Relaxed structures: Y2ZrN3

In Y2ZrN3, one Y atom in 10 was replaced by Sc or La. All runs used one cell of 30 atoms, in which the atoms and the lattice relaxed.

Y2ZrN3 (I4/mmm), relaxed in r2SCAN:
{"group": "I4/mmm", "cell": {"a": 3.384, "c": 14.305}, "sites": [["N", "2b", 0, 0, 0.5], ["N", "4e", 0, 0, 0.1592], ["Y", "4e", 0, 0, 0.3352], ["Zr", "2a", 0, 0, 0]]}

Y2ZrN3 (I4/mmm), relaxed in PBEsol:
{"group": "I4/mmm", "cell": {"a": 3.357, "c": 14.192}, "sites": [["N", "2b", 0, 0, 0.5], ["N", "4e", 0, 0, 0.1593], ["Y", "4e", 0, 0, 0.335], ["Zr", "2a", 0, 0, 0]]}

Y2ZrN3 (I4/mmm), relaxed in r2SCAN+SOC:
{"group": "I4/mmm", "cell": {"a": 3.384, "c": 14.304}, "sites": [["N", "2b", 0, 0, 0.5], ["N", "4e", 0, 0, 0.1592], ["Y", "4e", 0, 0, 0.3352], ["Zr", "2a", 0, 0, 0]]}

Y2ZrN3 (I4/mmm), relaxed in HSE06:
{"group": "I4/mmm", "cell": {"a": 3.371, "c": 14.251}, "sites": [["N", "2b", 0, 0, 0.5], ["N", "4e", 0, 0, 0.1589], ["Y", "4e", 0, 0, 0.3353], ["Zr", "2a", 0, 0, 0]]}

Sc substituting for Y in Y2ZrN3 (I4/mmm), 1 in 10, relaxed in r2SCAN:
{"group": "I4", "cell": {"a": 7.526, "c": 14.244}, "sites": [["N", "2a", 0, 0, 0.2961], ["N", "2a", 0, 0, 0.6408], ["N", "2a", 0, 0, 0.9616], ["N", "8c", 0.0976, 0.2915, 0.1405], ["N", "8c", 0.0995, 0.2999, 0.4596], ["N", "8c", 0.1, 0.2998, 0.7998], ["Sc", "2a", 0, 0, 0.1387], ["Y", "2a", 0, 0, 0.4644], ["Y", "8c", 0.0993, 0.2981, 0.9658], ["Y", "8c", 0.1014, 0.3013, 0.6347], ["Zr", "2a", 0, 0, 0.7995], ["Zr", "8c", 0.0992, 0.2985, 0.2994]]}

Sc substituting for Y in Y2ZrN3 (I4/mmm), 1 in 10, relaxed in PBEsol:
{"group": "I4", "cell": {"a": 7.467, "c": 14.131}, "sites": [["N", "2a", 0, 0, 0.2961], ["N", "2a", 0, 0, 0.6408], ["N", "2a", 0, 0, 0.9619], ["N", "8c", 0.0977, 0.2914, 0.1404], ["N", "8c", 0.0995, 0.3, 0.4596], ["N", "8c", 0.0999, 0.2999, 0.7998], ["Sc", "2a", 0, 0, 0.1382], ["Y", "2a", 0, 0, 0.4645], ["Y", "8c", 0.0994, 0.2982, 0.9659], ["Y", "8c", 0.101, 0.3013, 0.6346], ["Zr", "2a", 0, 0, 0.7996], ["Zr", "8c", 0.0994, 0.2986, 0.2994]]}

Sc substituting for Y in Y2ZrN3 (I4/mmm), 1 in 10, relaxed in r2SCAN+SOC:
{"group": "I4", "cell": {"a": 7.526, "c": 14.243}, "sites": [["N", "2a", 0, 0, 0.2962], ["N", "2a", 0, 0, 0.6408], ["N", "2a", 0, 0, 0.9617], ["N", "8c", 0.0976, 0.2915, 0.1405], ["N", "8c", 0.0995, 0.2999, 0.4596], ["N", "8c", 0.0999, 0.2998, 0.7998], ["Sc", "2a", 0, 0, 0.1386], ["Y", "2a", 0, 0, 0.4644], ["Y", "8c", 0.0993, 0.2981, 0.9658], ["Y", "8c", 0.1014, 0.3013, 0.6347], ["Zr", "2a", 0, 0, 0.7995], ["Zr", "8c", 0.0992, 0.2985, 0.2994]]}

Sc substituting for Y in Y2ZrN3 (I4/mmm), 1 in 10, relaxed in HSE06:
{"group": "I4", "cell": {"a": 7.496, "c": 14.192}, "sites": [["N", "2a", 0, 0, 0.2961], ["N", "2a", 0, 0, 0.6412], ["N", "2a", 0, 0, 0.9614], ["N", "8c", 0.0975, 0.2913, 0.1407], ["N", "8c", 0.0994, 0.2999, 0.4593], ["N", "8c", 0.0999, 0.2998, 0.7998], ["Sc", "2a", 0, 0, 0.1388], ["Y", "2a", 0, 0, 0.4643], ["Y", "8c", 0.0993, 0.2982, 0.9657], ["Y", "8c", 0.1013, 0.3013, 0.6348], ["Zr", "2a", 0, 0, 0.7994], ["Zr", "8c", 0.0993, 0.2987, 0.2994]]}

La substituting for Y in Y2ZrN3 (I4/mmm), 1 in 10, relaxed in r2SCAN:
{"group": "I4", "cell": {"a": 7.615, "c": 14.398}, "sites": [["La", "2a", 0, 0, 0.5326], ["N", "2a", 0, 0, 0.0401], ["N", "2a", 0, 0, 0.352], ["N", "2a", 0, 0, 0.704], ["N", "8c", 0.1005, 0.3004, 0.2003], ["N", "8c", 0.1007, 0.3004, 0.859], ["N", "8c", 0.1028, 0.3098, 0.5423], ["Y", "2a", 0, 0, 0.8653], ["Y", "8c", 0.0998, 0.2986, 0.0359], ["Y", "8c", 0.1007, 0.3018, 0.3635], ["Zr", "2a", 0, 0, 0.2002], ["Zr", "8c", 0.1008, 0.3017, 0.7005]]}

La substituting for Y in Y2ZrN3 (I4/mmm), 1 in 10, relaxed in PBEsol:
{"group": "I4", "cell": {"a": 7.553, "c": 14.284}, "sites": [["La", "2a", 0, 0, 0.1323], ["N", "2a", 0, 0, 0.3037], ["N", "2a", 0, 0, 0.6399], ["N", "2a", 0, 0, 0.9523], ["N", "8c", 0.1004, 0.3003, 0.8003], ["N", "8c", 0.1006, 0.3003, 0.4591], ["N", "8c", 0.1026, 0.3096, 0.1424], ["Y", "2a", 0, 0, 0.4656], ["Y", "8c", 0.1001, 0.2986, 0.6357], ["Y", "8c", 0.1006, 0.3018, 0.9636], ["Zr", "2a", 0, 0, 0.7998], ["Zr", "8c", 0.1008, 0.3018, 0.3005]]}

La substituting for Y in Y2ZrN3 (I4/mmm), 1 in 10, relaxed in r2SCAN+SOC:
{"group": "I4", "cell": {"a": 7.614, "c": 14.398}, "sites": [["La", "2a", 0, 0, 0.1326], ["N", "2a", 0, 0, 0.304], ["N", "2a", 0, 0, 0.6402], ["N", "2a", 0, 0, 0.952], ["N", "8c", 0.1005, 0.3004, 0.8003], ["N", "8c", 0.1007, 0.3004, 0.459], ["N", "8c", 0.1028, 0.3098, 0.1423], ["Y", "2a", 0, 0, 0.4653], ["Y", "8c", 0.0998, 0.2986, 0.6359], ["Y", "8c", 0.1007, 0.3018, 0.9635], ["Zr", "2a", 0, 0, 0.8002], ["Zr", "8c", 0.1008, 0.3016, 0.3005]]}

La substituting for Y in Y2ZrN3 (I4/mmm), 1 in 10, relaxed in HSE06:
{"group": "I4", "cell": {"a": 7.584, "c": 14.343}, "sites": [["La", "2a", 0, 0, 0.1328], ["N", "2a", 0, 0, 0.3041], ["N", "2a", 0, 0, 0.6406], ["N", "2a", 0, 0, 0.9519], ["N", "8c", 0.1006, 0.3004, 0.8003], ["N", "8c", 0.1007, 0.3004, 0.4586], ["N", "8c", 0.1028, 0.3099, 0.1426], ["Y", "2a", 0, 0, 0.4651], ["Y", "8c", 0.0998, 0.2987, 0.636], ["Y", "8c", 0.1006, 0.3017, 0.9634], ["Zr", "2a", 0, 0, 0.8002], ["Zr", "8c", 0.1007, 0.3014, 0.3004]]}
